Relaxed structures: CoGeO3

In CoGeO3, one Ge atom in 8 was replaced by Al or Ga. All runs used one cell of 40 atoms, in which the atoms and the lattice relaxed.

CoGeO3 (C2/c), spin-polarized, relaxed in r2SCAN:
{"group": "C2/c", "cell": {"a": 9.678, "b": 9.022, "c": 5.144, "beta": 101.67}, "sites": [["Co", "4e", 0, 0.09, 0.25], ["Co", "4e", 0, 0.2687, 0.75], ["Ge", "8f", 0.1977, 0.4058, 0.2882], ["O", "8f", 0.1174, 0.2549, 0.116], ["O", "8f", 0.1176, 0.0903, 0.6324], ["O", "8f", 0.1382, 0.4317, 0.5946]]}

CoGeO3 (C2/c), spin-polarized, relaxed in PBEsol:
{"group": "C2/c", "cell": {"a": 9.722, "b": 8.991, "c": 5.032, "beta": 100.92}, "sites": [["Co", "4e", 0, 0.0984, 0.25], ["Co", "4e", 0, 0.2543, 0.75], ["Ge", "8f", 0.1975, 0.4073, 0.2893], ["O", "8f", 0.1173, 0.0845, 0.6334], ["O", "8f", 0.1191, 0.2538, 0.1145], ["O", "8f", 0.1358, 0.4261, 0.6028]]}

Al substituting for Ge in CoGeO3 (C2/c), 1 in 8, spin-polarized, relaxed in r2SCAN:
40
Lattice="-3.81 -4.485 -5.0519 -3.8113 4.4737 -5.0408 5.7956 -4.4863 -5.0466" pbc="T T T"
O -1.327 -5.285 -11.959
O -1.32 -2.22 -12.003
Ge 0.373 -5.345 -11.553
Co -2.61 -3.686 -11.337
O 1.006 -0.813 -10.777
O 0.966 -6.713 -10.69
O 0.756 -3.885 -10.578
O -3.816 -2.191 -10.646
O -1.578 -0.628 -9.593
O -1.82 -3.689 -9.419
Ge -0.115 -3.649 -9.028
Ge -4.926 0.832 -9.03
Co 1.77 -6.566 -8.843
Co -3.051 -2.123 -8.783
Co 1.74 -0.835 -8.841
Ge -1.219 0.834 -8.598
O 0.485 -2.285 -8.167
O 0.504 0.802 -8.234
O 0.271 -5.107 -8.051
O -4.551 -0.633 -8.06
O 2.711 -3.86 -7.072
O -2.079 0.621 -7.072
O -2.338 -2.196 -6.985
O -2.312 -5.279 -6.93
Ge -0.612 -5.326 -6.504
Co -3.536 -3.625 -6.354
Co 1.209 -2.364 -6.292
Co -3.523 2.062 -6.322
Ge 3.102 -5.323 -6.106
Al -1.718 -0.838 -6.1
O -0.001 -0.802 -5.704
O -0.232 -3.861 -5.536
O 2.022 -2.279 -4.462
O -2.599 -0.65 -4.547
O -2.802 2.19 -4.456
O -2.814 -3.688 -4.403
Co 0.726 -0.837 -3.825
Ge -2.229 0.795 -3.604
O -0.515 0.783 -3.205
O -0.514 -2.287 -3.115

Al substituting for Ge in CoGeO3 (C2/c), 1 in 8, spin-polarized, relaxed in r2SCAN+rVV10:
40
Lattice="-3.8064 -4.463 -5.0489 -3.807 4.4508 -5.0374 5.7616 -4.4636 -5.0228" pbc="T T T"
O -1.337 -2.219 -11.98
O -1.346 -5.257 -11.939
Ge 0.351 -5.321 -11.529
Co -2.624 -3.674 -11.317
O 0.933 -6.689 -10.661
O 0.976 -0.808 -10.748
O 0.741 -3.859 -10.561
O -3.831 -2.191 -10.629
O -1.605 -0.631 -9.568
O -1.831 -3.672 -9.406
Ge -0.13 -3.627 -9.011
Ge -4.923 0.831 -9.023
Co 1.74 -6.534 -8.818
Co -3.058 -2.111 -8.769
Co 1.715 -0.825 -8.817
Ge -1.237 0.832 -8.578
O 0.482 0.796 -8.212
O 0.461 -2.264 -8.146
O -4.539 -0.636 -8.059
O 0.262 -5.086 -8.039
O -2.097 0.622 -7.053
O 2.674 -3.835 -7.043
O -2.335 -2.196 -6.974
O -2.317 -5.253 -6.924
Ge -0.622 -5.304 -6.494
Co -3.536 -3.615 -6.347
Co 1.194 -2.354 -6.276
Co -3.526 2.052 -6.314
Ge 3.071 -5.299 -6.084
Al -1.728 -0.838 -6.086
O -0.015 -0.798 -5.687
O -0.233 -3.838 -5.532
O 2.011 -2.259 -4.45
O -2.608 -0.651 -4.536
O -2.794 2.189 -4.453
O -2.812 -3.671 -4.402
Co 0.715 -0.827 -3.814
Ge -2.231 0.795 -3.598
O -0.521 0.778 -3.194
O -0.524 -2.267 -3.108

Ga substituting for Ge in CoGeO3 (C2/c), 1 in 8, spin-polarized, relaxed in r2SCAN:
40
Lattice="-3.8269 -4.4921 -5.0645 -3.8138 4.4771 -5.0611 5.7942 -4.4779 -5.0522" pbc="T T T"
O -1.332 -5.281 -11.995
O -1.335 -2.209 -12.032
Ge 0.367 -5.332 -11.581
Co -2.613 -3.675 -11.374
O 0.992 -0.81 -10.797
O 0.964 -6.7 -10.717
O -3.836 -2.186 -10.693
O 0.743 -3.872 -10.601
O -1.589 -0.621 -9.615
O -1.831 -3.691 -9.455
Ge -4.942 0.838 -9.057
Ge -0.13 -3.638 -9.049
Co 1.745 -6.566 -8.853
Co 1.737 -0.829 -8.859
Co -3.085 -2.128 -8.837
Ge -1.226 0.846 -8.626
O 0.497 0.809 -8.256
O 0.48 -2.279 -8.18
O 0.252 -5.095 -8.066
O -4.558 -0.625 -8.084
O 2.708 -3.844 -7.064
O -2.354 -2.271 -7.056
O -2.112 0.669 -7.11
O -2.333 -5.287 -6.945
Ge -0.632 -5.316 -6.521
Co -3.57 -3.65 -6.372
Co 1.233 -2.363 -6.31
Co -3.533 2.066 -6.346
Ge 3.091 -5.319 -6.109
Ga -1.722 -0.874 -6.117
O 0.061 -0.79 -5.703
O -0.248 -3.856 -5.547
O 2.031 -2.269 -4.474
O -2.649 -0.668 -4.498
O -2.809 2.184 -4.47
O -2.828 -3.694 -4.413
Co 0.734 -0.832 -3.82
Ge -2.245 0.796 -3.602
O -0.527 0.779 -3.222
O -0.523 -2.279 -3.129

Ga substituting for Ge in CoGeO3 (C2/c), 1 in 8, spin-polarized, relaxed in PBEsol:
40
Lattice="-3.872 -4.4772 -5.0075 -3.8816 4.4541 -4.9796 5.8229 -4.4876 -4.9437" pbc="T T T"
O -1.371 -5.257 -11.792
O -1.37 -2.232 -11.846
Ge 0.35 -5.346 -11.377
Co -2.653 -3.644 -11.252
O 0.955 -0.804 -10.579
O 0.941 -6.722 -10.51
O 0.735 -3.841 -10.454
O -3.903 -2.219 -10.52
O -1.684 -0.684 -9.421
O -1.892 -3.73 -9.326
Ge -0.179 -3.655 -8.912
Ge -5.045 0.812 -8.929
Co 1.712 -6.648 -8.661
Co -3.171 -2.238 -8.671
Co 1.695 -0.884 -8.646
Ge -1.307 0.815 -8.476
O 0.434 0.752 -8.119
O 0.249 -5.137 -7.969
O 0.411 -2.285 -8.02
O -4.613 -0.68 -8.001
O -2.205 0.694 -6.959
O 2.678 -3.813 -6.904
O -2.38 -2.275 -6.949
O -2.363 -5.254 -6.846
Ge -0.643 -5.315 -6.417
Co -3.608 -3.614 -6.322
Co -3.594 2.144 -6.265
Co 1.218 -2.265 -6.215
Ge 3.109 -5.305 -5.98
Ga -1.76 -0.863 -6.006
O 0.035 -0.748 -5.627
O -0.251 -3.811 -5.492
O -2.882 -3.709 -4.352
O 2.03 -2.267 -4.418
O -2.721 -0.712 -4.41
O -2.875 2.186 -4.414
Co 0.724 -0.892 -3.755
Ge -2.302 0.783 -3.554
O -0.564 0.718 -3.177
O -0.554 -2.271 -3.071

Ga substituting for Ge in CoGeO3 (C2/c), 1 in 8, spin-polarized, relaxed in r2SCAN+rVV10:
40
Lattice="-3.8231 -4.4692 -5.0612 -3.8093 4.454 -5.0582 5.7595 -4.4543 -5.0278" pbc="T T T"
O -1.351 -5.252 -11.974
O -1.352 -2.207 -12.011
Ge 0.344 -5.307 -11.555
Co -2.628 -3.662 -11.354
O 0.962 -0.804 -10.767
O 0.931 -6.674 -10.688
O -3.851 -2.185 -10.676
O 0.727 -3.845 -10.582
O -1.616 -0.623 -9.591
O -1.843 -3.673 -9.442
Ge -0.146 -3.615 -9.03
Ge -4.939 0.838 -9.049
Co 1.713 -6.533 -8.828
Co -3.091 -2.113 -8.824
Co 1.711 -0.817 -8.834
Ge -1.245 0.844 -8.606
O 0.455 -2.256 -8.158
O 0.474 0.803 -8.233
O 0.243 -5.073 -8.053
O -4.547 -0.626 -8.082
O -2.13 0.668 -7.093
O 2.671 -3.819 -7.037
O -2.35 -2.27 -7.047
O -2.338 -5.261 -6.937
Ge -0.641 -5.293 -6.509
Co -3.57 -3.638 -6.365
Co 1.215 -2.353 -6.293
Co -3.538 2.055 -6.337
Ge 3.06 -5.294 -6.087
Ga -1.731 -0.874 -6.106
O 0.046 -0.786 -5.686
O -0.249 -3.831 -5.541
O 2.02 -2.247 -4.461
O -2.658 -0.667 -4.489
O -2.8 2.185 -4.469
O -2.826 -3.676 -4.413
Co 0.723 -0.82 -3.808
Ge -2.246 0.797 -3.598
O -0.532 0.775 -3.213
O -0.534 -2.257 -3.12
